Relaxed structures: MgZnSe2

In MgZnSe2 at 4.5 GPa, every Zn atom was replaced by Cd or Hg. Each began in the structure of MgZnSe2, and the atoms and the lattice relaxed at 4.5 GPa within its symmetry.

MgCdSe2 (R3m), at 4.5 GPa, relaxed in PBEsol (ABINIT):
{"group": "R3m", "cell": {"a": 4.155, "c": 20.182}, "sites": [["Cd", "3a", 0, 0, 0.499], ["Mg", "3a", 0, 0, 0.0017], ["Se", "3a", 0, 0, 0.3716], ["Se", "3a", 0, 0, 0.8777]]}

MgHgSe2 (R3m), at 4.5 GPa, relaxed in PBEsol (ABINIT):
{"group": "R3m", "cell": {"a": 4.197, "c": 20.027}, "sites": [["Hg", "3a", 0, 0, 0.5008], ["Mg", "3a", 0, 0, 0.9966], ["Se", "3a", 0, 0, 0.122], ["Se", "3a", 0, 0, 0.6306]]}
